Relaxed structures: MgHgC4N4S4

In MgHgC4N4S4, every Hg atom was replaced by Zn or Pb. Each began in the structure of MgHgC4N4S4, and the atoms and the lattice relaxed within its symmetry.

MgHgC4N4S4 (I-4), relaxed in LDA (VASP) (doubtful: it relaxed to a cell whose proportions differ from the given one's by over 8%):
{"group": "I-4", "cell": {"a": 11.182, "c": 3.891}, "sites": [["C", "8g", 0.0888, 0.2663, 0.1396], ["Hg", "2a", 0, 0, 0], ["Mg", "2d", 0, 0.5, 0.75], ["N", "8g", 0.0535, 0.3549, 0.0134], ["S", "8g", 0.1394, 0.1449, 0.3169]]}

MgHgC4N4S4 (I-4), relaxed in r2SCAN+rVV10+SOC (our DFT code) (doubtful: it relaxed to a cell whose proportions differ from the given one's by over 8%):
{"group": "I-4", "cell": {"a": 11.325, "c": 4.056}, "sites": [["C", "8g", 0.0851, 0.2683, 0.1305], ["Hg", "2a", 0, 0, 0], ["Mg", "2d", 0, 0.5, 0.75], ["N", "8g", 0.0515, 0.3551, 0.0064], ["S", "8g", 0.1348, 0.1484, 0.3068]]}

MgHgC4N4S4 (I-4), relaxed in TM (VASP) (doubtful: it relaxed to a cell whose proportions differ from the given one's by over 8%):
{"group": "I-4", "cell": {"a": 11.338, "c": 3.932}, "sites": [["C", "8g", 0.0862, 0.2671, 0.1382], ["Hg", "2a", 0, 0, 0], ["Mg", "2d", 0, 0.5, 0.75], ["N", "8g", 0.0505, 0.354, 0.0108], ["S", "8g", 0.1387, 0.1477, 0.316]]}

MgHgC4N4S4 (I-4), relaxed in r2SCAN0 (our DFT code):
{"group": "I-4", "cell": {"a": 11.235, "c": 4.605}, "sites": [["C", "8g", 0.075, 0.2721, 0.1144], ["Hg", "2a", 0, 0, 0], ["Mg", "2d", 0, 0.5, 0.75], ["N", "8g", 0.0465, 0.3568, 0.9901], ["S", "8g", 0.1179, 0.1545, 0.2958]]}

MgZnC4N4S4 (I-4), relaxed in PBEsol (our DFT code) (doubtful: two programs disagree under PBEsol):
{"group": "I-4", "cell": {"a": 10.962, "c": 5.125}, "sites": [["C", "8g", 0.058, 0.2645, 0.0968], ["Mg", "2d", 0, 0.5, 0.75], ["N", "8g", 0.0371, 0.3526, 0.975], ["S", "8g", 0.0903, 0.1444, 0.2755], ["Zn", "2a", 0, 0, 0]]}

MgZnC4N4S4 (I-4), relaxed in LDA (VASP) (doubtful: it relaxed to a cell whose proportions differ from the given one's by over 8%):
{"group": "I-4", "cell": {"a": 10.984, "c": 3.939}, "sites": [["C", "8g", 0.0842, 0.2594, 0.1294], ["Mg", "2d", 0, 0.5, 0.75], ["N", "8g", 0.0548, 0.3525, 0.0094], ["S", "8g", 0.127, 0.132, 0.3046], ["Zn", "2a", 0, 0, 0]]}

MgZnC4N4S4 (I-4), relaxed in r2SCAN+rVV10+SOC (our DFT code) (doubtful: it relaxed to a cell whose proportions differ from the given one's by over 8%):
{"group": "I-4", "cell": {"a": 11.108, "c": 4.131}, "sites": [["C", "8g", 0.0814, 0.262, 0.1207], ["Mg", "2d", 0, 0.5, 0.75], ["N", "8g", 0.0529, 0.353, 0.0031], ["S", "8g", 0.1241, 0.1362, 0.2932], ["Zn", "2a", 0, 0, 0]]}

MgZnC4N4S4 (I-4), relaxed in TM (VASP) (doubtful: it relaxed to a cell whose proportions differ from the given one's by over 8%):
{"group": "I-4", "cell": {"a": 11.155, "c": 3.949}, "sites": [["C", "8g", 0.0828, 0.2604, 0.128], ["Mg", "2d", 0, 0.5, 0.75], ["N", "8g", 0.0526, 0.352, 0.0083], ["S", "8g", 0.1278, 0.1346, 0.301], ["Zn", "2a", 0, 0, 0]]}

MgZnC4N4S4 (I-4), relaxed in r2SCAN0 (our DFT code):
{"group": "I-4", "cell": {"a": 10.871, "c": 5.195}, "sites": [["C", "8g", 0.0625, 0.2675, 0.0943], ["Mg", "2d", 0, 0.5, 0.75], ["N", "8g", 0.0414, 0.3543, 0.9744], ["S", "8g", 0.0946, 0.1467, 0.2703], ["Zn", "2a", 0, 0, 0]]}

MgPbC4N4S4 (I-4), relaxed in PBEsol (our DFT code):
{"group": "I-4", "cell": {"a": 11.715, "c": 3.992}, "sites": [["C", "8g", 0.0793, 0.2778, 0.1646], ["Mg", "2d", 0, 0.5, 0.75], ["N", "8g", 0.0457, 0.3586, 0.0198], ["Pb", "2a", 0, 0, 0], ["S", "8g", 0.1307, 0.1667, 0.3619]]}

MgPbC4N4S4 (I-4), relaxed in LDA (VASP) (doubtful: it relaxed to a cell whose proportions differ from the given one's by over 8%):
{"group": "I-4", "cell": {"a": 11.429, "c": 3.744}, "sites": [["C", "8g", 0.0864, 0.2751, 0.1854], ["Mg", "2d", 0, 0.5, 0.75], ["N", "8g", 0.0493, 0.3572, 0.0345], ["Pb", "2a", 0, 0, 0], ["S", "8g", 0.1425, 0.1622, 0.3854]]}

MgPbC4N4S4 (I-4), relaxed in r2SCAN+rVV10+SOC (our DFT code):
{"group": "I-4", "cell": {"a": 11.593, "c": 3.946}, "sites": [["C", "8g", 0.0834, 0.2773, 0.1671], ["Mg", "2d", 0, 0.5, 0.75], ["N", "8g", 0.0473, 0.3575, 0.0215], ["Pb", "2a", 0, 0, 0], ["S", "8g", 0.1381, 0.166, 0.3634]]}

MgPbC4N4S4 (I-4), relaxed in TM (VASP):
{"group": "I-4", "cell": {"a": 11.553, "c": 3.853}, "sites": [["C", "8g", 0.0834, 0.2756, 0.1789], ["Mg", "2d", 0, 0.5, 0.75], ["N", "8g", 0.0458, 0.356, 0.0277], ["Pb", "2a", 0, 0, 0], ["S", "8g", 0.1407, 0.1645, 0.3781]]}

MgPbC4N4S4 (I-4), relaxed in r2SCAN0 (our DFT code):
{"group": "I-4", "cell": {"a": 11.652, "c": 4.195}, "sites": [["C", "8g", 0.0784, 0.2808, 0.1507], ["Mg", "2d", 0, 0.5, 0.75], ["N", "8g", 0.0454, 0.3595, 0.0098], ["Pb", "2a", 0, 0, 0], ["S", "8g", 0.1288, 0.1706, 0.3467]]}

MgPbC4N4S4 (I-4), held on the lattice of MgHgC4N4S4, relaxed in r2SCAN (our DFT code) (doubtful: two programs disagree under PBEsol):
{"group": "I-4", "cell": {"a": 11.343, "c": 4.432}, "sites": [["C", "8g", 0.0805, 0.2806, 0.1524], ["Mg", "2d", 0, 0.5, 0.75], ["N", "8g", 0.047, 0.3594, 0.0064], ["Pb", "2a", 0, 0, 0], ["S", "8g", 0.1305, 0.1701, 0.3508]]}

MgPbC4N4S4 (I-4), held on the lattice of MgHgC4N4S4, relaxed in PBEsol (our DFT code) (doubtful: two programs disagree under PBEsol):
{"group": "I-4", "cell": {"a": 11.281, "c": 4.614}, "sites": [["C", "8g", 0.0783, 0.2806, 0.1469], ["Mg", "2d", 0, 0.5, 0.75], ["N", "8g", 0.0472, 0.3601, 0.001], ["Pb", "2a", 0, 0, 0], ["S", "8g", 0.1243, 0.1697, 0.3463]]}

MgPbC4N4S4 (I-4), held on the lattice of MgHgC4N4S4, relaxed in LDA (VASP) (doubtful: it relaxed to a cell whose proportions differ from the given one's by over 8%):
{"group": "I-4", "cell": {"a": 11.181, "c": 3.891}, "sites": [["C", "8g", 0.0871, 0.2746, 0.1861], ["Mg", "2d", 0, 0.5, 0.75], ["N", "8g", 0.0489, 0.3563, 0.0309], ["Pb", "2a", 0, 0, 0], ["S", "8g", 0.1439, 0.1613, 0.3886]]}

MgPbC4N4S4 (I-4), held on the lattice of MgHgC4N4S4, relaxed in r2SCAN+rVV10+SOC (our DFT code) (doubtful: it relaxed to a cell whose proportions differ from the given one's by over 8%):
{"group": "I-4", "cell": {"a": 11.326, "c": 4.055}, "sites": [["C", "8g", 0.0845, 0.2767, 0.1713], ["Mg", "2d", 0, 0.5, 0.75], ["N", "8g", 0.0471, 0.3564, 0.021], ["Pb", "2a", 0, 0, 0], ["S", "8g", 0.1404, 0.1648, 0.3707]]}

MgPbC4N4S4 (I-4), held on the lattice of MgHgC4N4S4, relaxed in TM (VASP) (doubtful: it relaxed to a cell whose proportions differ from the given one's by over 8%):
{"group": "I-4", "cell": {"a": 11.343, "c": 3.925}, "sites": [["C", "8g", 0.084, 0.2747, 0.1829], ["Mg", "2d", 0, 0.5, 0.75], ["N", "8g", 0.045, 0.3547, 0.0276], ["Pb", "2a", 0, 0, 0], ["S", "8g", 0.143, 0.1634, 0.3844]]}

MgPbC4N4S4 (I-4), held on the lattice of MgHgC4N4S4, relaxed in r2SCAN0 (our DFT code):
{"group": "I-4", "cell": {"a": 11.233, "c": 4.608}, "sites": [["C", "8g", 0.0791, 0.2825, 0.1457], ["Mg", "2d", 0, 0.5, 0.75], ["N", "8g", 0.0469, 0.3603, 0.0013], ["Pb", "2a", 0, 0, 0], ["S", "8g", 0.1267, 0.1722, 0.3445]]}
